Relaxed structures: Pd3Ag2CuSn2

In Pd3Ag2CuSn2, every Ag atom was replaced by In, Au or Bi. Each began in the structure of Pd3Ag2CuSn2, and the atoms and the lattice relaxed within its symmetry.

Pd3Ag2CuSn2 (Pmm2), relaxed in PBEsol:
{"group": "Pmm2", "cell": {"a": 4.617, "b": 5.714, "c": 4.884}, "sites": [["Ag", "2g", 0, 0.2466, 0.8332], ["Cu", "1c", 0.5, 0, 0.6759], ["Pd", "1b", 0, 0.5, 0.3378], ["Pd", "2h", 0.5, 0.2446, 0.1669], ["Sn", "1a", 0, 0, 0.3277], ["Sn", "1d", 0.5, 0.5, 0.6584]]}

Pd3Au2CuSn2 (Pmm2), relaxed in r2SCAN:
{"group": "Pmm2", "cell": {"a": 4.593, "b": 5.986, "c": 4.838}, "sites": [["Au", "2g", 0, 0.2447, 0.8203], ["Cu", "1c", 0.5, 0, 0.686], ["Pd", "1b", 0, 0.5, 0.3225], ["Pd", "2h", 0.5, 0.2401, 0.1821], ["Sn", "1a", 0, 0, 0.3164], ["Sn", "1d", 0.5, 0.5, 0.6704]]}

Pd3Bi2CuSn2 (Pmm2), unstable to distortion according to a learned potential, relaxed in r2SCAN:
{"group": "Pmm2", "cell": {"a": 4.056, "b": 6.966, "c": 6.028}, "sites": [["Bi", "2g", 0, 0.2526, 0.873], ["Cu", "1c", 0.5, 0, 0.6762], ["Pd", "1b", 0, 0.5, 0.2346], ["Pd", "2h", 0.5, 0.2087, 0.2209], ["Sn", "1a", 0, 0, 0.3774], ["Sn", "1d", 0.5, 0.5, 0.5238]]}

Pd3In2CuSn2 (Pmm2), held on the lattice of Pd3Ag2CuSn2, relaxed in PBEsol:
{"group": "Pmm2", "cell": {"a": 4.617, "b": 5.714, "c": 4.884}, "sites": [["Cu", "1c", 0.5, 0, 0.6623], ["In", "2g", 0, 0.254, 0.8585], ["Pd", "1b", 0, 0.5, 0.3467], ["Pd", "2h", 0.5, 0.2412, 0.1489], ["Sn", "1a", 0, 0, 0.3553], ["Sn", "1d", 0.5, 0.5, 0.6207]]}

Pd3In2CuSn2 (Pmm2), held on the lattice of Pd3Ag2CuSn2, relaxed in r2SCAN:
{"group": "Pmm2", "cell": {"a": 4.654, "b": 5.785, "c": 4.904}, "sites": [["Cu", "1c", 0.5, 0, 0.6604], ["In", "2g", 0, 0.2545, 0.8593], ["Pd", "1b", 0, 0.5, 0.3486], ["Pd", "2h", 0.5, 0.2405, 0.1481], ["Sn", "1a", 0, 0, 0.3552], ["Sn", "1d", 0.5, 0.5, 0.6211]]}
